Relaxed structures: KNCO

In KNCO, one N atom in 16 was replaced by Si or Ge. All runs used one cell of 64 atoms, in which the atoms and the lattice relaxed.

KNCO (R3m), relaxed in PBEsol (Quantum ESPRESSO):
{"group": "R3m", "cell": {"a": 4.131, "c": 15.876}, "sites": [["C", "3a", 0, 0, 0.0013], ["K", "3a", 0, 0, 0.5045], ["N", "3a", 0, 0, 0.9259], ["O", "3a", 0, 0, 0.0783]]}

KNCO (R3m), relaxed in LDA (our DFT code):
{"group": "R3m", "cell": {"a": 3.975, "c": 15.753}, "sites": [["C", "3a", 0, 0, 0.0016], ["K", "3a", 0, 0, 0.5032], ["N", "3a", 0, 0, 0.9263], ["O", "3a", 0, 0, 0.0788]]}

Si substituting for N in KNCO (R3m), 1 in 16, spin-polarized, relaxed in PBEsol (Quantum ESPRESSO):
{"group": "R3m", "cell": {"a": 16.724, "c": 15.9}, "sites": [["C", "3a", 0, 0, 0.0538], ["C", "9b", 0.0033, 0.5016, 0], ["C", "9b", 0.0824, 0.1649, 0.667], ["C", "9b", 0.1692, 0.0846, 0.334], ["C", "18c", 0.0816, 0.4148, 0.6644], ["K", "3a", 0, 0, 0.5026], ["K", "9b", 0.0013, 0.5007, 0.5023], ["K", "9b", 0.0874, 0.1747, 0.1747], ["K", "9b", 0.1829, 0.0914, 0.8281], ["K", "18c", 0.0864, 0.4184, 0.1698], ["N", "9b", 0.0826, 0.1652, 0.5917], ["N", "9b", 0.1693, 0.3387, 0.2586], ["N", "9b", 0.1728, 0.0864, 0.2589], ["N", "18c", 0.082, 0.4133, 0.5892], ["O", "3a", 0, 0, 0.1301], ["O", "9b", 0.0116, 0.5058, 0.0765], ["O", "9b", 0.0823, 0.1645, 0.7439], ["O", "9b", 0.1654, 0.0827, 0.4109], ["O", "18c", 0.0016, 0.2526, 0.0746], ["Si", "3a", 0, 0, 0.9457]]}

Ge substituting for N in KNCO (R3m), 1 in 16, spin-polarized, relaxed in PBEsol (Quantum ESPRESSO):
{"group": "R3m", "cell": {"a": 16.741, "c": 15.887}, "sites": [["C", "3a", 0, 0, 0.0563], ["C", "9b", 0.0035, 0.5018, 0], ["C", "9b", 0.0823, 0.1647, 0.6673], ["C", "9b", 0.1691, 0.0845, 0.3338], ["C", "18c", 0.0813, 0.4145, 0.6642], ["Ge", "3a", 0, 0, 0.9433], ["K", "3a", 0, 0, 0.5028], ["K", "9b", 0.0013, 0.5007, 0.5023], ["K", "9b", 0.0876, 0.1752, 0.1745], ["K", "9b", 0.1838, 0.0919, 0.828], ["K", "18c", 0.0867, 0.4187, 0.1698], ["N", "9b", 0.0826, 0.1652, 0.592], ["N", "9b", 0.1694, 0.3388, 0.2586], ["N", "9b", 0.1729, 0.0865, 0.2587], ["N", "18c", 0.0817, 0.4129, 0.5889], ["O", "3a", 0, 0, 0.1325], ["O", "9b", 0.0123, 0.5062, 0.0765], ["O", "9b", 0.0821, 0.1642, 0.7443], ["O", "9b", 0.1651, 0.0825, 0.4108], ["O", "18c", 0.0018, 0.253, 0.0745]]}
